Crystal record: CrSn4 (Im-3m)

This crystal was derived from CrGa4 (Im-3m) by replacing Ga by Al, then replacing Al by Sn.

Our DFT code relaxed the cell in r2SCAN, with our DFT code's soft PAW datasets, plane waves to 500 eV, Gaussian smearing of 0.1 eV. A copy was also relaxed with the hybrid HSE06 (our DFT code) and PBEsol (our DFT code).

Computing times, on virtual CPUs of a shared AMD EPYC server
Method | k-points | One run
r2SCAN (our DFT code) | 9×9×9 | 42 s on 1 CPU
PBEsol (our DFT code) | 9×9×9 | 31 s on 1 CPU
LAK (VASP) | 9×9×9 | not given
HSE06 (our DFT code) | 9×9×9 | 39 s on 16 CPUs
HISS (our DFT code) | 9×9×9 | 36 s on 16 CPUs
PBEsol+DMFT (w2dynamics) | 10×10×10 | not given
One run is the wall time to compute the 5-atom cell from scratch, at fixed geometry with those k-points, plus any analysis of its bands, orbitals and charges, which differs between methods. DMFT's k-points and times are for primitive cells, which can have fewer atoms, and one run covers its bands and all the iterations of its loop.

r2SCAN tends to overstate a metal's moments. HSE06 tends to make a metal's bands too wide and its moments too large, so a GGA is often nearer to measurement. The density of states is a broadened average over interpolated bands, and can be 20% or more from the value at the Fermi level itself. Bulk CrSn4 was computed with parallel spins. At its relaxed geometry under PBEsol, the lower of two antiparallel starts ends within 15 meV per magnetic atom, so the true order is left open. That test may not hold for r2SCAN, which finds much larger moments.

Cubic, Im-3m (No. 229), with a = 6.351 Å
Cr 2a (0, 0, 0)
Sn 8c (1/4, 1/4, 1/4)

Property | Method and value
Formation energy (eV/atom) | r2SCAN gives 0.159, HSE06 gives 0.164, PBEsol gives 0.134
Spin moment per atom (μB) | r2SCAN gives 0.61, HSE06 gives 0.65, PBEsol gives 0.51
Volume per atom (Å³) | r2SCAN gives 25.62, HSE06 gives 25.95, PBEsol gives 24.37
Bulk modulus (GPa) | HSE06 gives 50, PBEsol gives 60
Density of states at E_F (states/eV per atom) | r2SCAN gives 0.49, HSE06 gives 0.40, PBEsol gives 0.63
Shear modulus (GPa) | HSE06 gives 27, PBEsol gives 35

It has no band gap in r2SCAN, and the states at the Fermi level are mainly Sn p and Cr d. It has none in HSE06 or HISS either. GAM in the program VASP disagrees on the volume per atom, giving 27.87 Å³. Dynamical mean-field theory (PBEsol+DMFT in w2dynamics; U = 4.5 eV and J = 0.7 eV on Cr d) describes the paramagnet at 600 K. Such results depend on U and J. The paramagnet is a bad metal, in which d electrons of Cr scatter too strongly to form quasiparticles, so it has no mass enhancement. It has unscreened d moments of up to 3.1 μB.

At 0 K, r2SCAN finds no imaginary vibration at the zone centre, though PBEsol finds it unstable, with imaginary vibration at the zone centre (down to 26i cm⁻¹). In r2SCAN it is unstable against its elements.